Relaxed structures: AlBN2

Films of AlBN2 with (11-20) faces were cut to different thicknesses. Each has the bulk's composition, and bare surfaces. The in-plane lattice was held at the bulk's, and all atoms relaxed.

The (11-20) surface of AlBN2 (P3m1), 4.3 Å film, relaxed in PBEsol (Quantum ESPRESSO):
12
Lattice="4.6641 0 0 0 4.9367 0 0 0 15.8511" pbc="T T F"
N 0.824 2.439 6.393
Al 4.618 4.017 6.493
N 2.807 4.037 6.658
B 2.168 2.692 6.811
Al 0.048 1.654 7.926
N 2.784 1.659 7.926
N 0.726 4.906 7.926
B 2.284 4.904 7.926
B 2.168 2.692 9.041
N 2.807 4.037 9.193
Al 4.618 4.017 9.358
N 0.824 2.439 9.458

The (11-20) surface of AlBN2 (P3m1), 5.7 Å film, relaxed in PBEsol (Quantum ESPRESSO):
16
Lattice="4.6641 0 0 0 4.9367 0 0 0 17.2767" pbc="T T F"
N 0.806 2.496 6.313
Al 4.598 4.04 6.476
N 2.822 3.954 6.744
B 2.173 2.612 6.772
B 2.189 0.16 7.374
N 2.863 1.477 7.376
N 0.756 0.022 7.838
Al 0.024 1.695 7.781
N 0.756 2.491 9.439
Al 0.024 4.163 9.496
B 2.189 2.628 9.902
N 2.863 3.945 9.901
B 2.173 0.143 10.505
N 2.822 1.486 10.532
Al 4.598 1.572 10.8
N 0.806 0.028 10.964

The (11-20) surface of AlBN2 (P3m1), 7.1 Å film, relaxed in PBEsol (Quantum ESPRESSO):
20
Lattice="4.6641 0 0 0 4.9367 0 0 0 18.7023" pbc="T T F"
N 0.869 2.457 6.355
Al 4.644 4.014 6.483
N 2.876 3.983 6.837
B 2.175 2.667 6.915
Al 0.01 1.669 7.812
N 0.723 0.002 7.856
N 2.762 1.648 7.974
B 2.263 4.917 7.974
N 0.692 2.455 9.351
B 2.23 2.461 9.351
Al 4.627 4.14 9.351
N 2.719 4.18 9.351
N 2.762 1.648 10.729
B 2.263 4.917 10.729
N 0.723 0.002 10.847
Al 0.01 1.669 10.89
B 2.175 2.667 11.787
N 2.876 3.983 11.866
Al 4.644 4.014 12.219
N 0.869 2.457 12.347

The (11-20) surface of AlBN2 (P3m1), 8.6 Å film, relaxed in PBEsol (Quantum ESPRESSO):
24
Lattice="4.6641 0 0 0 4.9367 0 0 0 20.1278" pbc="T T F"
N 0.897 2.458 6.345
Al 0.001 4.01 6.484
B 2.194 2.646 6.94
N 2.912 3.961 6.903
N 0.741 0.009 7.845
Al 0.014 1.671 7.789
N 2.772 1.622 7.976
B 2.273 4.93 7.994
N 0.675 2.468 9.321
Al 4.616 4.142 9.319
B 2.204 2.473 9.412
N 2.716 4.165 9.426
B 2.204 0.005 10.715
N 2.716 1.697 10.701
N 0.675 0 10.807
Al 4.616 1.674 10.808
B 2.273 2.462 12.134
N 2.772 4.091 12.152
N 0.741 2.478 12.283
Al 0.014 4.139 12.339
B 2.194 0.178 13.187
N 2.912 1.492 13.225
Al 0.001 1.541 13.644
N 0.897 4.927 13.783
